Relaxed structures: WSi3C4

Biaxial strain was applied to WSi3C4 in the (0001) plane. Positive strain is tensile. Indices refer to the conventional cell of the ordered crystal (P3m1). The atoms and the rest of the lattice relaxed, so that the only stress is the imposed one.

WSi3C4 (P3m1), +0.75% biaxial strain in the (0001) plane, relaxed in r2SCAN (VASP):
{"group": "P3m1", "cell": {"a": 3.115, "c": 21.115}, "sites": [["C", "1a", 0, 0, 0.3582], ["C", "1a", 0, 0, 0.8816], ["C", "1b", "1/3", "2/3", 0.001], ["C", "1b", "1/3", "2/3", 0.239], ["C", "1b", "1/3", "2/3", 0.5019], ["C", "1b", "1/3", "2/3", 0.7627], ["C", "1c", "2/3", "1/3", 0.1196], ["C", "1c", "2/3", "1/3", 0.6441], ["Si", "1a", 0, 0, 0.9718], ["Si", "1b", "1/3", "2/3", 0.0909], ["Si", "1b", "1/3", "2/3", 0.3292], ["Si", "1b", "1/3", "2/3", 0.8528], ["Si", "1c", "2/3", "1/3", 0.2098], ["Si", "1c", "2/3", "1/3", 0.7335], ["W", "1a", 0, 0, 0.4584], ["W", "1b", "1/3", "2/3", 0.5974]]}

WSi3C4 (P3m1), +0.75% biaxial strain in the (0001) plane, relaxed in PBE (VASP):
{"group": "P3m1", "cell": {"a": 3.129, "c": 21.229}, "sites": [["C", "1a", 0, 0, 0.3583], ["C", "1a", 0, 0, 0.8817], ["C", "1b", "1/3", "2/3", 0.001], ["C", "1b", "1/3", "2/3", 0.239], ["C", "1b", "1/3", "2/3", 0.5019], ["C", "1b", "1/3", "2/3", 0.7627], ["C", "1c", "2/3", "1/3", 0.1197], ["C", "1c", "2/3", "1/3", 0.644], ["Si", "1a", 0, 0, 0.9718], ["Si", "1b", "1/3", "2/3", 0.0909], ["Si", "1b", "1/3", "2/3", 0.3293], ["Si", "1b", "1/3", "2/3", 0.8528], ["Si", "1c", "2/3", "1/3", 0.2099], ["Si", "1c", "2/3", "1/3", 0.7335], ["W", "1a", 0, 0, 0.4581], ["W", "1b", "1/3", "2/3", 0.5973]]}

WSi3C4 (P3m1), +1.5% biaxial strain in the (0001) plane, relaxed in r2SCAN (VASP):
{"group": "P3m1", "cell": {"a": 3.139, "c": 21.056}, "sites": [["C", "1a", 0, 0, 0.3586], ["C", "1a", 0, 0, 0.8813], ["C", "1b", "1/3", "2/3", 0.0009], ["C", "1b", "1/3", "2/3", 0.2392], ["C", "1b", "1/3", "2/3", 0.5019], ["C", "1b", "1/3", "2/3", 0.7622], ["C", "1c", "2/3", "1/3", 0.1197], ["C", "1c", "2/3", "1/3", 0.6434], ["Si", "1a", 0, 0, 0.9718], ["Si", "1b", "1/3", "2/3", 0.091], ["Si", "1b", "1/3", "2/3", 0.3297], ["Si", "1b", "1/3", "2/3", 0.8526], ["Si", "1c", "2/3", "1/3", 0.2102], ["Si", "1c", "2/3", "1/3", 0.7331], ["W", "1a", 0, 0, 0.459], ["W", "1b", "1/3", "2/3", 0.5974]]}

WSi3C4 (P3m1), +1.5% biaxial strain in the (0001) plane, relaxed in PBE (VASP):
{"group": "P3m1", "cell": {"a": 3.152, "c": 21.168}, "sites": [["C", "1a", 0, 0, 0.3587], ["C", "1a", 0, 0, 0.8813], ["C", "1b", "1/3", "2/3", 0.0009], ["C", "1b", "1/3", "2/3", 0.2392], ["C", "1b", "1/3", "2/3", 0.5019], ["C", "1b", "1/3", "2/3", 0.7622], ["C", "1c", "2/3", "1/3", 0.1197], ["C", "1c", "2/3", "1/3", 0.6433], ["Si", "1a", 0, 0, 0.9718], ["Si", "1b", "1/3", "2/3", 0.0911], ["Si", "1b", "1/3", "2/3", 0.3298], ["Si", "1b", "1/3", "2/3", 0.8526], ["Si", "1c", "2/3", "1/3", 0.2102], ["Si", "1c", "2/3", "1/3", 0.7331], ["W", "1a", 0, 0, 0.4587], ["W", "1b", "1/3", "2/3", 0.5974]]}

WSi3C4 (P3m1), +2.25% biaxial strain in the (0001) plane, relaxed in r2SCAN (VASP):
{"group": "P3m1", "cell": {"a": 3.162, "c": 20.995}, "sites": [["C", "1a", 0, 0, 0.3591], ["C", "1a", 0, 0, 0.8809], ["C", "1b", "1/3", "2/3", 0.0007], ["C", "1b", "1/3", "2/3", 0.2395], ["C", "1b", "1/3", "2/3", 0.502], ["C", "1b", "1/3", "2/3", 0.7616], ["C", "1c", "2/3", "1/3", 0.1197], ["C", "1c", "2/3", "1/3", 0.6426], ["Si", "1a", 0, 0, 0.9717], ["Si", "1b", "1/3", "2/3", 0.0912], ["Si", "1b", "1/3", "2/3", 0.3303], ["Si", "1b", "1/3", "2/3", 0.8523], ["Si", "1c", "2/3", "1/3", 0.2105], ["Si", "1c", "2/3", "1/3", 0.7326], ["W", "1a", 0, 0, 0.4598], ["W", "1b", "1/3", "2/3", 0.5975]]}

WSi3C4 (P3m1), +2.25% biaxial strain in the (0001) plane, relaxed in PBE (VASP):
{"group": "P3m1", "cell": {"a": 3.175, "c": 21.105}, "sites": [["C", "1a", 0, 0, 0.3591], ["C", "1a", 0, 0, 0.881], ["C", "1b", "1/3", "2/3", 0.0007], ["C", "1b", "1/3", "2/3", 0.2395], ["C", "1b", "1/3", "2/3", 0.502], ["C", "1b", "1/3", "2/3", 0.7616], ["C", "1c", "2/3", "1/3", 0.1197], ["C", "1c", "2/3", "1/3", 0.6425], ["Si", "1a", 0, 0, 0.9718], ["Si", "1b", "1/3", "2/3", 0.0912], ["Si", "1b", "1/3", "2/3", 0.3303], ["Si", "1b", "1/3", "2/3", 0.8524], ["Si", "1c", "2/3", "1/3", 0.2105], ["Si", "1c", "2/3", "1/3", 0.7326], ["W", "1a", 0, 0, 0.4594], ["W", "1b", "1/3", "2/3", 0.5975]]}

WSi3C4 (P3m1), +2.25% biaxial strain in the (0001) plane, other dimensions held, relaxed in r2SCAN (VASP):
{"group": "P3m1", "cell": {"a": 3.162, "c": 21.173}, "sites": [["C", "1a", 0, 0, 0.3592], ["C", "1a", 0, 0, 0.8811], ["C", "1b", "1/3", "2/3", 0.0008], ["C", "1b", "1/3", "2/3", 0.2395], ["C", "1b", "1/3", "2/3", 0.5019], ["C", "1b", "1/3", "2/3", 0.7618], ["C", "1c", "2/3", "1/3", 0.1198], ["C", "1c", "2/3", "1/3", 0.6428], ["Si", "1a", 0, 0, 0.9717], ["Si", "1b", "1/3", "2/3", 0.0911], ["Si", "1b", "1/3", "2/3", 0.3301], ["Si", "1b", "1/3", "2/3", 0.8523], ["Si", "1c", "2/3", "1/3", 0.2104], ["Si", "1c", "2/3", "1/3", 0.7326], ["W", "1a", 0, 0, 0.4596], ["W", "1b", "1/3", "2/3", 0.5973]]}

WSi3C4 (P3m1), +2.25% biaxial strain in the (0001) plane, other dimensions held, relaxed in PBE (VASP):
{"group": "P3m1", "cell": {"a": 3.175, "c": 21.289}, "sites": [["C", "1a", 0, 0, 0.3593], ["C", "1a", 0, 0, 0.8811], ["C", "1b", "1/3", "2/3", 0.0008], ["C", "1b", "1/3", "2/3", 0.2395], ["C", "1b", "1/3", "2/3", 0.5019], ["C", "1b", "1/3", "2/3", 0.7618], ["C", "1c", "2/3", "1/3", 0.1198], ["C", "1c", "2/3", "1/3", 0.6427], ["Si", "1a", 0, 0, 0.9717], ["Si", "1b", "1/3", "2/3", 0.0911], ["Si", "1b", "1/3", "2/3", 0.3302], ["Si", "1b", "1/3", "2/3", 0.8524], ["Si", "1c", "2/3", "1/3", 0.2104], ["Si", "1c", "2/3", "1/3", 0.7326], ["W", "1a", 0, 0, 0.4592], ["W", "1b", "1/3", "2/3", 0.5973]]}
